Relaxed structures: IrSn

Films of IrSn were cut with (010), (100) or (110) faces. Each has the bulk's composition, and bare surfaces. Indices refer to the conventional cell of the ordered crystal (Cmcm). On the hexagonal axes of the simpler crystal in which Sn and Ir aren't told apart, (010) is of the type {10-10}, (100) is of the type {11-20} and (110) is of the type {10-10}. The in-plane lattice was held at the bulk's, and all atoms relaxed.

The (010) surface of IrSn (P63/mmc), 10.3 Å film, relaxed in r2SCAN (our DFT code):
12
Lattice="3.9885 0 0 0 5.6356 0 0 0 22.1502" pbc="T T F"
Sn 0.997 1.409 6.786
Ir 2.991 2.886 7.61
Ir 2.991 5.568 7.61
Sn 0.997 4.227 8.795
Sn 2.991 1.409 9.855
Ir 0.997 0 11.075
Ir 0.997 2.818 11.075
Sn 2.991 4.227 12.295
Sn 0.997 1.409 13.355
Ir 2.991 0.068 14.54
Ir 2.991 2.75 14.54
Sn 0.997 4.227 15.364

The (010) surface of IrSn (P63/mmc), 10.3 Å film, relaxed in PBEsol (our DFT code):
12
Lattice="3.9803 0 0 0 5.5946 0 0 0 22.1502" pbc="T T F"
Sn 0.995 1.399 6.796
Ir 2.985 2.868 7.614
Ir 2.985 5.524 7.614
Sn 0.995 4.196 8.802
Sn 2.985 1.399 9.858
Ir 0.995 0 11.075
Ir 0.995 2.797 11.075
Sn 2.985 4.196 12.292
Sn 0.995 1.399 13.348
Ir 2.985 0.07 14.536
Ir 2.985 2.727 14.536
Sn 0.995 4.196 15.355

The (010) surface of IrSn (P63/mmc), 10.3 Å film, relaxed in SOGGA (VASP):
12
Lattice="3.9671 0 0 0 5.5805 0 0 0 22.1502" pbc="T T F"
Sn 0.992 1.395 6.813
Ir 2.975 2.863 7.619
Ir 2.975 5.508 7.619
Sn 0.992 4.185 8.81
Sn 2.975 1.395 9.859
Ir 0.992 0 11.075
Ir 0.992 2.79 11.075
Sn 2.975 4.185 12.291
Sn 0.992 1.395 13.34
Ir 2.975 0.072 14.531
Ir 2.975 2.718 14.531
Sn 0.992 4.185 15.337

The (100) surface of IrSn (P63/mmc), 10.0 Å film, relaxed in r2SCAN (our DFT code):
20
Lattice="5.6356 0 0 0 6.9082 0 0 0 20.9913" pbc="T T F"
Ir 0 5.181 6.533
Ir 2.818 5.181 6.533
Sn 4.227 0.462 6.627
Sn 1.409 2.992 6.627
Sn 4.227 4.063 8.45
Sn 1.409 6.3 8.45
Ir 0 1.727 8.479
Ir 2.818 1.727 8.479
Sn 4.227 0.601 10.496
Sn 1.409 2.854 10.496
Ir 0 5.181 10.496
Ir 2.818 5.181 10.496
Ir 0 1.727 12.512
Ir 2.818 1.727 12.512
Sn 4.227 4.063 12.541
Sn 1.409 6.3 12.541
Sn 4.227 0.462 14.364
Sn 1.409 2.992 14.364
Ir 0 5.181 14.458
Ir 2.818 5.181 14.458

The (100) surface of IrSn (P63/mmc), 10.0 Å film, relaxed in PBEsol (our DFT code):
20
Lattice="5.5946 0 0 0 6.8939 0 0 0 20.9913" pbc="T T F"
Ir 0 5.17 6.535
Ir 2.797 5.17 6.535
Sn 4.196 0.47 6.623
Sn 1.399 2.977 6.623
Ir 0 1.723 8.485
Ir 2.797 1.723 8.485
Sn 4.196 4.052 8.459
Sn 1.399 6.289 8.459
Sn 4.196 0.597 10.496
Sn 1.399 2.85 10.496
Ir 0 5.17 10.496
Ir 2.797 5.17 10.496
Ir 0 1.723 12.506
Ir 2.797 1.723 12.506
Sn 4.196 4.052 12.532
Sn 1.399 6.289 12.532
Sn 4.196 0.47 14.368
Sn 1.399 2.977 14.368
Ir 0 5.17 14.457
Ir 2.797 5.17 14.457

The (100) surface of IrSn (P63/mmc), 10.0 Å film, relaxed in SOGGA (VASP):
20
Lattice="5.5805 0 0 0 6.8713 0 0 0 20.9913" pbc="T T F"
Ir 0 5.153 6.534
Ir 2.79 5.153 6.534
Sn 4.185 0.469 6.638
Sn 1.395 2.966 6.638
Ir 0 1.718 8.493
Ir 2.79 1.718 8.493
Sn 4.185 4.041 8.462
Sn 1.395 6.266 8.462
Sn 4.185 0.595 10.496
Sn 1.395 2.84 10.496
Ir 0 5.153 10.496
Ir 2.79 5.153 10.496
Ir 0 1.718 12.498
Ir 2.79 1.718 12.498
Sn 4.185 4.041 12.53
Sn 1.395 6.266 12.53
Sn 4.185 0.469 14.353
Sn 1.395 2.966 14.353
Ir 0 5.153 14.457
Ir 2.79 5.153 14.457

The (110) surface of IrSn (P63/mmc), 10.4 Å film, relaxed in r2SCAN (our DFT code):
12
Lattice="3.9884 0 0 0 5.6356 0 0 0 22.2196" pbc="T T F"
Sn 2.961 4.227 6.821
Ir 0.967 0.068 7.645
Ir 0.967 2.75 7.645
Sn 2.961 1.409 8.83
Sn 0.967 4.227 9.89
Ir 2.961 0 11.11
Ir 2.961 2.818 11.11
Sn 0.967 1.409 12.33
Sn 2.961 4.227 13.39
Ir 0.967 2.886 14.575
Ir 0.967 5.568 14.575
Sn 2.961 1.409 15.399

The (110) surface of IrSn (P63/mmc), 10.4 Å film, relaxed in PBEsol (our DFT code):
12
Lattice="3.9802 0 0 0 5.5946 0 0 0 22.2196" pbc="T T F"
Sn 2.955 4.196 6.83
Ir 0.965 0.07 7.648
Ir 0.965 2.727 7.648
Sn 2.955 1.399 8.836
Sn 0.965 4.196 9.893
Ir 2.955 0 11.11
Ir 2.955 2.797 11.11
Sn 0.965 1.399 12.327
Sn 2.955 4.196 13.383
Ir 0.965 2.868 14.571
Ir 0.965 5.524 14.571
Sn 2.955 1.399 15.389

The (110) surface of IrSn (P63/mmc), 10.4 Å film, relaxed in SOGGA (VASP):
12
Lattice="3.9671 0 0 0 5.5805 0 0 0 22.2196" pbc="T T F"
Sn 2.945 4.185 6.849
Ir 0.962 0.072 7.654
Ir 0.962 2.718 7.654
Sn 2.945 1.395 8.845
Sn 0.962 4.185 9.894
Ir 2.945 0 11.11
Ir 2.945 2.79 11.11
Sn 0.962 1.395 12.326
Sn 2.945 4.185 13.375
Ir 0.962 2.863 14.566
Ir 0.962 5.508 14.566
Sn 2.945 1.395 15.371
